Relaxed structures: In

In pure In, every In atom was replaced by Al or Ga. Each began in the structure of In, and the atoms and the lattice relaxed within its symmetry.

In (Pa-3), unstable to distortion according to a learned potential, relaxed in PBEsol (VASP):
{"group": "Pa-3", "cell": {"a": 5.94}, "sites": [["In", "8c", 0.1559, 0.1559, 0.1559]]}

In (Pa-3), unstable to distortion according to a learned potential, relaxed in LDA (Quantum ESPRESSO):
{"group": "Pa-3", "cell": {"a": 5.857}, "sites": [["In", "8c", 0.157, 0.157, 0.157]]}

In (Pa-3), unstable to distortion according to a learned potential, relaxed in r2SCAN (VASP):
{"group": "Pa-3", "cell": {"a": 6.002}, "sites": [["In", "8c", 0.1579, 0.1579, 0.1579]]}

In (Pa-3), unstable to distortion according to a learned potential, relaxed in WC (SIESTA):
{"group": "Pa-3", "cell": {"a": 5.96}, "sites": [["In", "8c", 0.1558, 0.1558, 0.1558]]}

Al (Pa-3), unstable to distortion according to a learned potential, relaxed in PBEsol (VASP):
{"group": "Pa-3", "cell": {"a": 5.13}, "sites": [["Al", "8c", 0.1512, 0.1512, 0.1512]]}

Al (Pa-3), unstable to distortion according to a learned potential, relaxed in LDA (Quantum ESPRESSO):
{"group": "Pa-3", "cell": {"a": 5.084}, "sites": [["Al", "8c", 0.1512, 0.1512, 0.1512]]}

Al (Pa-3), unstable to distortion according to a learned potential, relaxed in r2SCAN (VASP):
{"group": "Pa-3", "cell": {"a": 5.093}, "sites": [["Al", "8c", 0.1507, 0.1507, 0.1507]]}

Al (Pa-3), unstable to distortion according to a learned potential, relaxed in SCAN+rVV10 (VASP):
{"group": "Pa-3", "cell": {"a": 5.129}, "sites": [["Al", "8c", 0.1519, 0.1519, 0.1519]]}

Ga (Pa-3), unstable to distortion according to a learned potential, relaxed in PBEsol (VASP):
{"group": "Pa-3", "cell": {"a": 5.251}, "sites": [["Ga", "8c", 0.1584, 0.1584, 0.1584]]}

Ga (Pa-3), unstable to distortion according to a learned potential, relaxed in LDA (Quantum ESPRESSO):
{"group": "Pa-3", "cell": {"a": 5.193}, "sites": [["Ga", "8c", 0.1625, 0.1625, 0.1625]]}

Ga (Pa-3), unstable to distortion according to a learned potential, relaxed in r2SCAN (VASP):
{"group": "Pa-3", "cell": {"a": 5.328}, "sites": [["Ga", "8c", 0.2324, 0.2324, 0.2324]]}
